Relaxed structures: GdTaO4

In GdTaO4, one Ta atom in 4 was replaced by Cr or Cu. All runs used one cell of 24 atoms, in which the atoms and the lattice relaxed.

Cr substituting for Ta in GdTaO4 (C2/c), 1 in 4, spin-polarized, relaxed in PBEsol:
24
Lattice="-0.2366 -5.5297 -3.8094 -0.2366 5.5297 -3.8094 7.0136 0 -0.0038" pbc="T T T"
O 4.218 -0.418 -6.797
Cr 2.216 1.196 -6.668
O 0.214 -0.418 -6.539
O 1.966 -2.278 -5.143
O 2.337 0.406 -5.08
O 5.484 3.207 -5.14
Gd 4.077 -1.441 -4.768
Ta 0.557 -1.111 -4.804
Gd 0.591 4.089 -4.758
O 5.756 0.333 -4.582
O 6.198 -2.322 -4.39
O 2.702 3.251 -4.383
O 3.758 -3.298 -3.161
O 0.341 2.316 -3.22
O 0.835 -0.329 -3.034
Gd 5.959 -4.124 -2.86
Ta 5.959 1.144 -2.86
Gd 2.453 1.478 -2.858
O 4.07 -0.329 -2.683
O 1.147 -3.298 -2.556
O 4.564 2.316 -2.497
O 6.163 0.333 -1.138
Ta 4.348 -1.111 -0.913
O 2.568 0.406 -0.637

Cr substituting for Ta in GdTaO4 (C2/c), 1 in 4, spin-polarized, relaxed in r2SCAN:
24
Lattice="-0.2285 -5.5777 -3.8052 -0.2285 5.5777 -3.8052 7.1 0 -0.0241" pbc="T T T"
O 4.324 -0.442 -6.831
Cr 2.263 1.251 -6.668
O 0.201 -0.442 -6.506
O 5.565 3.236 -5.15
O 2.002 -2.285 -5.145
O 2.414 0.428 -5.117
Gd 4.14 -1.445 -4.776
Ta 0.572 -1.154 -4.795
Gd 0.614 4.133 -4.755
O 5.816 0.34 -4.566
O 6.289 -2.342 -4.405
O 2.751 3.293 -4.386
O 3.821 -3.324 -3.174
O 0.355 2.326 -3.217
O 0.888 -0.342 -3.059
Gd 6.041 -4.174 -2.875
Ta 6.041 1.185 -2.875
Gd 2.491 1.483 -2.863
O 4.094 -0.342 -2.667
O 1.161 -3.324 -2.552
O 4.627 2.326 -2.509
O 6.267 0.34 -1.184
Ta 4.41 -1.154 -0.931
O 2.568 0.428 -0.609

Cr substituting for Ta in GdTaO4 (C2/c), 1 in 4, spin-polarized, relaxed in HSE06:
24
Lattice="-0.2311 -5.5872 -3.8054 -0.2311 5.5872 -3.8054 7.0973 0 -0.0192" pbc="T T T"
O 4.333 -0.455 -6.829
Cr 2.257 1.261 -6.667
O 0.182 -0.455 -6.504
O 5.555 3.25 -5.153
O 1.996 -2.276 -5.145
O 2.404 0.434 -5.133
Gd 4.14 -1.449 -4.781
Ta 0.567 -1.149 -4.795
Gd 0.605 4.139 -4.747
O 5.813 0.341 -4.562
O 6.288 -2.337 -4.394
O 2.749 3.311 -4.382
O 3.811 -3.343 -3.167
O 0.349 2.319 -3.22
O 0.882 -0.339 -3.059
Gd 6.037 -4.186 -2.871
Ta 6.037 1.178 -2.871
Gd 2.488 1.493 -2.861
O 4.094 -0.339 -2.663
O 1.165 -3.343 -2.556
O 4.628 2.319 -2.503
O 6.26 0.341 -1.18
Ta 4.41 -1.149 -0.928
O 2.572 0.434 -0.59

Cu substituting for Ta in GdTaO4 (C2/c), 1 in 4, spin-polarized, relaxed in PBEsol:
24
Lattice="-0.2647 -5.4836 -3.8866 -0.2647 5.4836 -3.8866 6.8993 0 0.0541" pbc="T T T"
O 3.897 -0.365 -6.856
Cu 2.124 0.841 -6.781
O 0.351 -0.365 -6.707
O 1.863 -2.278 -5.214
O 5.354 3.218 -5.202
O 2.174 0.399 -4.96
Ta 0.528 -1.023 -4.882
Gd 0.574 4.008 -4.889
Gd 3.939 -1.475 -4.787
O 5.68 0.354 -4.67
O 2.65 3.205 -4.462
O 6.057 -2.265 -4.42
O 0.285 2.319 -3.269
O 3.711 -3.259 -3.207
O 0.72 -0.334 -3.042
Gd 5.838 -4.008 -2.868
Ta 5.838 1.082 -2.868
Gd 2.389 1.492 -2.895
O 4.057 -0.334 -2.747
O 1.066 -3.259 -2.583
O 4.492 2.319 -2.521
O 5.997 0.354 -1.065
Ta 4.25 -1.023 -0.908
O 2.603 0.399 -0.829

Cu substituting for Ta in GdTaO4 (C2/c), 1 in 4, spin-polarized, relaxed in r2SCAN:
24
Lattice="-0.2442 -5.4988 -3.9196 -0.2442 5.4988 -3.9196 6.9598 0 0.014" pbc="T T T"
O 3.962 -0.345 -6.971
Cu 2.183 0.869 -6.854
O 0.403 -0.345 -6.737
O 5.388 3.23 -5.302
O 1.918 -2.278 -5.249
O 2.237 0.376 -4.989
Gd 4.027 -1.436 -4.896
Ta 0.592 -1.026 -4.906
Gd 0.582 4.063 -4.893
O 5.763 0.365 -4.742
O 6.181 -2.269 -4.472
O 2.692 3.221 -4.54
O 3.73 -3.272 -3.284
O 0.296 2.312 -3.296
O 0.722 -0.362 -3.054
Gd 5.907 -4.049 -2.927
Ta 5.907 1.083 -2.927
Gd 2.427 1.471 -2.934
O 4.131 -0.362 -2.815
O 1.123 -3.272 -2.585
O 4.558 2.312 -2.573
O 6.05 0.365 -1.113
Ta 4.261 -1.026 -0.963
O 2.616 0.376 -0.88
